Relaxed structures from a DFT study of As on O's site in MgO (Fm-3m)

They can include metastable forms and reference structures, such as a clean host or a free molecule. Learned potentials proposed many of the starting structures, and made any amorphous part.

A periodic cell (AsMg39O38, net moment 1 μB), relaxed in DD-RSH-CAM:
78
Lattice="-6.306 4.204 6.306 -6.306 -6.306 4.204 6.306 4.204 6.306" pbc="T T T"
O -2.119 -2.125 2.093
O -0.088 -0.089 2.103
Mg -2.131 -0.045 2.102
Mg -4.157 -4.256 3.961
Mg -6.306 -6.303 4.206
O -4.197 -2.068 4.157
Mg -2.1 -2.107 4.206
Mg -4.202 0.011 4.168
O -2.112 0.005 4.199
Mg 0.002 0.006 4.196
O -4.204 2.082 4.186
Mg -2.131 2.105 4.242
O -0.087 2.108 4.288
Mg 2.059 2.155 4.44
O -4.201 4.113 6.219
Mg -6.549 -4.244 6.346
As -4.2 -4.203 6.304
O -6.352 -2.058 6.303
O -2.009 -2.014 6.3
Mg -4.161 -1.864 6.337
Mg -6.33 0.017 6.286
O -4.196 0.049 6.293
Mg -2.057 0.031 6.296
O 0.022 0.023 6.31
O -6.302 2.094 6.309
Mg -4.204 2.075 6.274
O -2.113 2.099 6.328
Mg -0.035 2.113 6.338
Mg -2.097 4.207 6.31
O 0.011 4.207 6.316
O 4.198 4.207 6.309
O 2.101 2.119 6.355
O -8.414 -2.105 8.392
Mg -6.306 -2.104 8.398
Mg -2.098 -2.104 8.4
Mg -8.369 -0.011 8.371
O -6.291 0.004 8.38
Mg -4.199 0.028 8.434
O -2.101 0.008 8.398
Mg -0.02 -0.009 8.391
Mg -6.346 2.071 8.412
O -4.207 2.053 8.415
Mg -2.074 2.085 8.421
O 0.011 2.087 8.411
Mg 2.102 2.113 8.392
Mg -4.243 3.966 8.37
O -2.052 4.161 8.405
Mg 0.021 4.174 8.413
O 2.102 4.206 8.397
O -4.202 -2.01 8.489
O -8.316 -0.006 10.42
Mg -4.201 -2.056 10.536
Mg -6.272 -0.003 10.466
O -4.2 0.02 10.522
Mg -2.117 -0.002 10.482
O -0.038 -0.01 10.47
O -6.293 2.097 10.509
Mg -4.201 2.091 10.54
O -2.106 2.097 10.511
Mg 0.015 2.083 10.527
Mg -2.113 4.223 10.487
O 0.009 4.209 10.503
O -2.059 6.317 10.545
Mg 0.02 6.308 10.532
O -4.207 4.17 10.551
Mg -8.163 0.04 12.566
O -6.245 0.005 12.607
Mg -4.203 0 12.609
O -2.161 -0.004 12.612
Mg -6.272 2.148 12.606
O -4.2 2.101 12.617
Mg -2.119 2.132 12.601
Mg -4.199 4.193 12.622
O -2.108 4.22 12.603
Mg -2.077 6.315 12.624
O -6.296 2.1 14.705
Mg -4.202 2.056 14.682
O -4.198 4.187 14.658

A periodic cell (AsMg39O38, charge -1), relaxed in DD-RSH-CAM:
78
Lattice="-6.306 4.204 6.306 -6.306 -6.306 4.204 6.306 4.204 6.306" pbc="T T T"
O -2.118 -2.121 2.09
O -0.096 -0.094 2.104
Mg -2.122 -0.033 2.104
Mg -4.202 -4.209 4.002
O -4.203 -2.007 4.102
Mg -6.297 -6.291 4.216
Mg -2.109 -2.113 4.215
Mg -4.202 0.018 4.162
O -2.111 0.011 4.198
Mg 0.01 0.017 4.189
O -4.202 2.079 4.184
Mg -2.121 2.108 4.238
O -0.095 2.109 4.3
Mg 2.099 2.112 4.405
O -4.203 4.103 6.212
Mg -6.509 -4.199 6.301
As -4.2 -4.204 6.308
O -6.403 -2.003 6.299
O -2.003 -2.003 6.301
Mg -4.203 -1.901 6.296
Mg -6.338 0.024 6.292
O -4.203 0.041 6.291
Mg -2.067 0.024 6.292
O 0.018 0.023 6.316
O -6.288 2.094 6.325
Mg -4.202 2.08 6.285
O -2.118 2.094 6.326
Mg -0.032 2.117 6.327
O 2.103 2.118 6.347
O -8.417 -2.105 8.397
Mg -6.296 -2.112 8.392
Mg -2.11 -2.114 8.393
Mg -8.374 -0.011 8.385
O -6.288 0.013 8.385
Mg -4.203 0.026 8.425
O -2.119 0.012 8.386
Mg -0.032 -0.011 8.386
Mg -6.338 2.083 8.419
O -4.203 2.066 8.419
Mg -2.068 2.083 8.419
O 0.019 2.084 8.396
Mg 2.104 2.123 8.386
Mg -4.204 4.008 8.41
O -2.003 4.11 8.41
Mg 0.023 4.171 8.411
O 2.103 4.224 8.382
O -4.203 -1.997 8.5
O -8.309 -0.002 10.412
O -0.098 -0.002 10.413
Mg -8.414 -2.087 10.522
O -6.294 -2.095 10.518
Mg -4.203 -2.059 10.524
O -2.112 -2.095 10.518
Mg -6.283 -0.001 10.473
O -4.204 0.028 10.527
Mg -2.124 -0.001 10.473
O -6.294 2.095 10.513
Mg -4.203 2.09 10.548
O -2.113 2.095 10.513
Mg 0.008 2.091 10.52
Mg -2.11 4.221 10.495
O 0.013 4.215 10.504
Mg 0.023 6.312 10.544
O -4.204 4.115 10.611
O -2.001 6.312 10.605
Mg -8.203 0.002 12.61
O -6.257 0.003 12.611
Mg -4.203 0.003 12.611
O -2.149 0.002 12.611
Mg -6.283 2.14 12.607
O -4.203 2.087 12.635
Mg -2.123 2.14 12.606
Mg -4.203 4.188 12.633
O -2.118 4.228 12.621
Mg -2.068 6.321 12.632
O -6.294 2.1 14.704
Mg -4.202 2.064 14.697
O -4.203 4.193 14.672

A periodic cell (AsMg39O38, net moment 1 μB), relaxed in DD-RSH-CAM:
78
Lattice="-6.306 4.204 6.306 -6.306 -6.306 4.204 6.306 4.204 6.306" pbc="T T T"
Mg 0 0.004 0.009
O -2.107 -2.116 2.112
Mg -2.116 -0.029 2.113
O -0.041 -0.042 2.104
Mg -4.249 -4.255 3.968
O -4.206 -2.069 4.168
Mg -2.113 -2.12 4.229
Mg -4.201 0.01 4.176
O -2.106 0.004 4.204
Mg 0.016 0.017 4.185
O -4.199 2.082 4.192
Mg -2.114 2.103 4.23
O -0.034 2.111 4.241
Mg 2.152 2.152 4.446
O -4.202 4.119 6.227
Mg -6.546 -4.164 6.264
As -4.201 -4.205 6.309
O -2.056 -2.061 6.31
O -6.389 -2.017 6.308
Mg -4.244 -1.865 6.347
Mg -6.345 0.03 6.303
Mg -2.075 0.016 6.293
O 0.01 0.013 6.301
O -4.207 0.054 6.301
O -6.292 2.099 6.333
Mg -4.199 2.079 6.281
O -2.1 2.094 6.313
Mg -0.019 2.11 6.322
Mg -2.098 4.207 6.312
O 0.009 4.206 6.315
O 4.199 4.207 6.322
O 2.107 2.116 6.367
O -8.412 -2.105 8.405
Mg -6.305 -2.105 8.408
Mg -2.098 -2.107 8.405
Mg -8.385 -0.009 8.398
O -6.303 0.008 8.407
Mg -4.205 0.023 8.439
O -2.112 0.002 8.387
Mg -0.033 -0.011 8.377
O -4.197 2.047 8.419
Mg -6.329 2.086 8.427
Mg -2.059 2.072 8.417
O 0.021 2.08 8.405
Mg 2.107 2.112 8.403
Mg -4.16 3.967 8.373
O -2.014 4.119 8.412
Mg 0.032 4.16 8.414
O 2.107 4.205 8.405
O -4.202 -2.017 8.493
O -0.083 -0.003 10.428
Mg -4.202 -2.058 10.542
O -8.37 -0.009 10.479
Mg -6.289 -0.002 10.49
O -4.204 0.019 10.528
Mg -2.129 -0.002 10.474
O -6.298 2.097 10.516
Mg -4.202 2.091 10.544
O -2.11 2.097 10.515
Mg 0.003 2.098 10.519
Mg -2.1 4.207 10.507
O 0.013 4.208 10.511
O -4.197 4.17 10.552
O -2.014 6.309 10.598
Mg 0.032 6.308 10.552
O -6.242 -0.005 12.617
Mg -4.202 0 12.615
O -2.162 0.004 12.613
Mg -6.287 2.13 12.607
O -4.204 2.1 12.621
Mg -2.129 2.145 12.612
Mg -4.205 4.193 12.623
O -2.118 4.225 12.621
Mg -2.064 6.317 12.649
Mg -8.164 -0.041 12.66
O -6.297 2.098 14.704
Mg -4.202 2.058 14.688
O -4.205 4.189 14.659
